Computed properties of SnGeBi2S5 (R3m)

SnGeBi2S5 was derived from SnGeBi2Te5 (R3m; itself made from Ge2Bi2Te5 by substitution) by replacing Te by S.

rev-vdW-DF2: plane-wave DFT (VASP), gave the structure

Computing times, on virtual CPUs of a shared server
Method | k-points | One run
rev-vdW-DF2 (VASP) | 9×9×9 | 2.3 min on 8 CPUs
One run is the wall time to compute the 9-atom cell from scratch, at fixed geometry with those k-points, plus any analysis of its bands, orbitals and charges, which differs between methods.

The density of states is a broadened average over interpolated bands, and can be 20% or more from the value at the Fermi level itself. The formation energy's elemental references include the S8 molecule.

Method | Formation energy (eV/atom) | Volume per atom (Å³) | Density of states at E_F (states/eV per atom)
rev-vdW-DF2 | −0.422 | 24.98 | 0.14

It has no band gap in rev-vdW-DF2, and the states at the Fermi level are mainly S p and Bi p.

The crystal is trigonal (R3m). Its primitive cell in POSCAR format:
SnGeBi2S5
1.0
1.9826 -3.434 0
-1.9826 -3.434 0
0 2.2893 -16.5122
Ge Sn S Bi
1 1 5 2
Direct
0.5065 0.5065 0.5194
0.9111 0.9111 0.7334
0.3968 0.3968 0.1904
0.1971 0.1971 0.5912
0.7983 0.7983 0.3949
0.9943 0.9943 0.983
0.6054 0.6054 0.8161
0.1001 0.1001 0.3003
0.6904 0.6904 0.0713